Relaxed structures: PtNi3GeSi3

One point defect at a time was put into PtNi3GeSi3: Si vacancy; Ge vacancy; Pt vacancy. The perfect cell has 32 atoms. Its lattice was held, and the atoms relaxed.

PtNi3GeSi3 (R3), relaxed in r2SCAN:
{"group": "R3", "cell": {"a": 6.493, "c": 8.162}, "sites": [["Ge", "3a", 0, 0, 0.3336], ["Ni", "9b", 0.0318, 0.7677, 0.1093], ["Pt", "3a", 0, 0, 0.6546], ["Si", "9b", 0.1008, 0.4059, 0.5613]]}

PtNi3GeSi3 (R3), relaxed in PBEsol:
{"group": "R3", "cell": {"a": 6.485, "c": 8.157}, "sites": [["Ge", "3a", 0, 0, 0.3337], ["Ni", "9b", 0.0331, 0.7677, 0.1089], ["Pt", "3a", 0, 0, 0.6568], ["Si", "9b", 0.0993, 0.4036, 0.5609]]}

A neutral Si vacancy in PtNi3GeSi3 (R3), 32-atom cell, relaxed in r2SCAN:
31
Lattice="0 7.4973 2.7206 6.4929 -3.7487 2.7206 6.4929 3.7487 -2.7206" pbc="T T T"
Ni 7.419 1.334 -0.869
Ge 3.219 1.9 -0.014
Ge 6.523 7.546 0.007
Ge 9.509 2.266 0.119
Pt 6.432 3.767 0.056
Si 12.248 1.422 0.801
Si 11.119 5.341 0.797
Si 5.626 10.008 0.793
Si 8.093 -0.183 0.861
Si 5.863 1.486 0.869
Si 4.841 5.425 0.929
Si 9.073 6.942 0.884
Si 1.67 -0.101 0.954
Si 2.264 4.303 0.967
Ni 3.995 0.351 1.618
Ni 1.568 2.139 1.734
Ni 7.451 -2.415 1.785
Ni 10.287 0.516 1.814
Ni 4.195 3.147 1.797
Ni 7.091 6.093 1.849
Ni 4.865 7.609 1.822
Ni 8.058 1.887 1.936
Ni 10.81 3.165 1.887
Ni 0.864 6.1 1.889
Ge 6.659 3.737 2.601
Pt 6.4 -0.028 2.863
Pt 9.838 5.671 2.903
Pt 3.257 5.463 2.994
Si 9.144 3.359 3.5
Si 5.527 6.118 3.584
Ni 5.076 3.785 4.377

A neutral Si vacancy in PtNi3GeSi3 (R3), 32-atom cell, relaxed in PBEsol:
31
Lattice="0 7.488 2.7191 6.4848 -3.744 2.7191 6.4848 3.744 -2.7191" pbc="T T T"
Ni 7.427 1.328 -0.876
Ge 3.224 1.9 -0.015
Ge 6.51 7.528 0.007
Ge 9.533 2.226 0.107
Pt 6.439 3.759 0.055
Si 12.243 1.438 0.82
Si 11.14 5.342 0.812
Si 5.595 9.98 0.81
Si 8.093 -0.183 0.855
Si 1.671 -0.111 0.944
Si 5.863 1.493 0.868
Si 2.262 4.288 0.949
Si 4.849 5.421 0.919
Si 9.061 6.945 0.887
Ni 3.995 0.354 1.627
Ni 1.573 2.126 1.74
Ni 7.445 -2.419 1.788
Ni 10.286 0.497 1.799
Ni 4.202 3.149 1.81
Ni 7.078 6.074 1.85
Ni 4.864 7.621 1.825
Ni 8.055 1.895 1.931
Ni 10.787 3.167 1.892
Ni 0.804 6.076 1.873
Ge 6.627 3.731 2.61
Pt 6.407 -0.027 2.857
Pt 3.239 5.478 2.941
Pt 9.809 5.647 2.886
Si 9.119 3.356 3.515
Si 5.511 6.116 3.588
Ni 5.025 3.824 4.408

A neutral Ge vacancy in PtNi3GeSi3 (R3), 32-atom cell, relaxed in r2SCAN:
{"group": "R3", "cell": {"a": 12.986, "c": 8.162}, "sites": [["Ge", "9b", 0.1669, 0.8294, 0.6688], ["Ni", "9b", 0.0506, 0.2091, 0.4575], ["Ni", "9b", 0.0535, 0.6994, 0.4359], ["Ni", "9b", 0.1313, 0.0172, 0.102], ["Ni", "9b", 0.1535, 0.4528, 0.4439], ["Pt", "3a", 0, 0, 0.646], ["Pt", "9b", 0.167, 0.8307, 0.9875], ["Si", "9b", 0.0167, 0.8842, 0.8887], ["Si", "9b", 0.019, 0.39, 0.8986], ["Si", "9b", 0.0362, 0.8337, 0.2381], ["Si", "9b", 0.1826, 0.7117, 0.2189]]}

A neutral Ge vacancy in PtNi3GeSi3 (R3), 32-atom cell, relaxed in PBEsol:
{"group": "R3", "cell": {"a": 12.97, "c": 8.157}, "sites": [["Ge", "9b", 0.1667, 0.8296, 0.6688], ["Ni", "9b", 0.05, 0.2076, 0.4566], ["Ni", "9b", 0.0531, 0.7, 0.4364], ["Ni", "9b", 0.1314, 0.0175, 0.1028], ["Ni", "9b", 0.1528, 0.4524, 0.4435], ["Pt", "3a", 0, 0, 0.6461], ["Pt", "9b", 0.1661, 0.8309, 0.9888], ["Si", "9b", 0.0167, 0.8839, 0.8885], ["Si", "9b", 0.0193, 0.3889, 0.8978], ["Si", "9b", 0.0352, 0.8334, 0.2374], ["Si", "9b", 0.1829, 0.7123, 0.2194]]}

A neutral Pt vacancy in PtNi3GeSi3 (R3), 32-atom cell, relaxed in r2SCAN:
{"group": "R3", "cell": {"a": 12.986, "c": 8.162}, "sites": [["Ge", "3a", 0, 0, 0.3723], ["Ge", "9b", 0.1644, 0.8286, 0.6652], ["Ni", "9b", 0.0404, 0.7051, 0.4425], ["Ni", "9b", 0.0492, 0.2041, 0.4521], ["Ni", "9b", 0.1281, 0.0162, 0.1245], ["Ni", "9b", 0.1618, 0.4555, 0.4369], ["Pt", "9b", 0.0075, 0.5008, 0.644], ["Si", "9b", 0.0165, 0.3883, 0.8945], ["Si", "9b", 0.0175, 0.8984, 0.884], ["Si", "9b", 0.0361, 0.8176, 0.2218], ["Si", "9b", 0.1897, 0.7131, 0.2248]]}

A neutral Pt vacancy in PtNi3GeSi3 (R3), 32-atom cell, relaxed in PBEsol:
{"group": "R3", "cell": {"a": 12.97, "c": 8.157}, "sites": [["Ge", "3a", 0, 0, 0.3695], ["Ge", "9b", 0.1659, 0.829, 0.6662], ["Ni", "9b", 0.044, 0.7041, 0.4424], ["Ni", "9b", 0.0493, 0.2038, 0.4514], ["Ni", "9b", 0.1281, 0.0163, 0.1222], ["Ni", "9b", 0.1589, 0.455, 0.4363], ["Pt", "9b", 0.0066, 0.502, 0.6484], ["Si", "9b", 0.0172, 0.387, 0.8938], ["Si", "9b", 0.0175, 0.8965, 0.8813], ["Si", "9b", 0.0356, 0.8174, 0.2237], ["Si", "9b", 0.1893, 0.7122, 0.2254]]}
